Computed properties of NdCoAuSi3 (P-6m2)

The starting structure is that of NdNi2Al3 (P6/mmm), with Al replaced by Si and Ni replaced by equal parts of Co and Au in one ordered arrangement.

How was it computed?
VASP relaxed the cell in PBE, with PBE PAW potentials (Si, Co, Nd, Au), a 500 eV cutoff, Gaussian smearing of 0.1 eV. A copy was also relaxed with the machine-learned potential MACE-MPA-0.

Computing times, on virtual CPUs of a shared server
Method | k-points | One run
PBE (VASP) | 9×9×10 | 2.8 min on 4 CPUs
MACE-MPA-0 | n/a | under 1 s on 1 CPU
One run is the wall time to compute the 6-atom cell from scratch, at fixed geometry with those k-points, plus any analysis of its bands, orbitals and charges, which differs between methods.

A machine-learned potential finds that this structure, once disturbed, distorts and gains at least 46 meV per atom. The density of states is a broadened average over interpolated bands, and can be 20% or more from the value at the Fermi level itself. PBE: Without U the 4f levels lie too near the Fermi level. Bulk NdCoAuSi3 was computed with parallel spins. At its relaxed geometry under PBE, the lower of two antiparallel starts ends about 25 meV per magnetic atom lower, so the moment, gap and stability given are not the ground state's.

Where are the atoms?
data_NdCoAuSi3
_symmetry_space_group_name_H-M 'P-6m2'
_symmetry_Int_Tables_number 187
_cell_length_a 5.391
_cell_length_b 5.391
_cell_length_c 3.951
_cell_angle_alpha 90
_cell_angle_beta 90
_cell_angle_gamma 120
loop_
_atom_site_label
_atom_site_fract_x
_atom_site_fract_y
_atom_site_fract_z
Si1 0.0273 0.5136 0.5
Co1 0.3333 0.6667 0
Nd1 0 0 0
Au1 0.6667 0.3333 0

What does the calculation predict?
Property | PBE | MACE-MPA-0
Formation energy (eV/atom) | −0.347 | −0.376
Spin moment per atom (μB) | 0.57 | n/a
Volume per atom (Å³) | 16.57 | 16.66
Density of states at E_F (states/eV per atom) | 1.12 | n/a

It has no band gap in PBE, and the states at the Fermi level are mainly Nd f.

What is known of its stability?
At 0 K, MACE-MPA-0 finds it unstable against strain.